Orthorhombic Ru2Nb3C2N3 from first principles

Ru2Nb3C2N3 was modelled from Ta2Nb3C2N3 (Amm2; itself made from NbN by substitution) by replacing Ta by Ru.

How was it computed?
Structure relaxed by PBE in the program VASP. Relaxed separately: the machine-learned potential SevenNet-0 and LAK (VASP).

Computing times, on virtual CPUs of a shared server
Method | k-points | One run
PBE (VASP) | 11×10×10 | 2.3 min on 8 CPUs
LAK (VASP) | 11×10×10 | 4.1 min on 16 CPUs
SevenNet-0 | n/a | under 1 s on 1 CPU
One run is the wall time to compute the 10-atom cell from scratch, at fixed geometry with those k-points, plus any analysis of its bands, orbitals and charges, which differs between methods.

A machine-learned potential finds that this structure, once disturbed, distorts and gains at least 52 meV per atom. The density of states is a broadened average over interpolated bands, and can be 20% or more from the value at the Fermi level itself. The formation energy's elemental references include diamond-cubic C.

Where are the atoms?
data_Ru2Nb3C2N3
_symmetry_space_group_name_H-M 'Amm2'
_symmetry_Int_Tables_number 38
_cell_length_a 2.842
_cell_length_b 2.93
_cell_length_c 25.557
_cell_angle_alpha 90
_cell_angle_beta 90
_cell_angle_gamma 90
loop_
_atom_site_label
_atom_site_fract_x
_atom_site_fract_y
_atom_site_fract_z
C1 0 0 0.9351
C2 0 0 0.1305
N1 0 0 0.3343
N2 0 0 0.7325
N3 0 0 0.5342
Nb1 0.5 0 0.8685
Nb2 0.5 0 0.2667
Nb3 0.5 0 0.6641
Ru1 0.5 0 0.4657
Ru2 0.5 0 0.0683

What is known of its stability?
At 0 K, SevenNet-0 finds it unstable, with imaginary vibration at the zone centre (down to 339i cm⁻¹).

What does the calculation predict?
Formation energy (eV/atom): PBE gives −0.289, SevenNet-0 gives −0.171
Volume per atom (Å³): PBE gives 10.64, SevenNet-0 gives 10.74, LAK gives 11.03
Density of states at E_F (states/eV per atom): PBE gives 0.43, LAK gives 0.44

It has no band gap in PBE.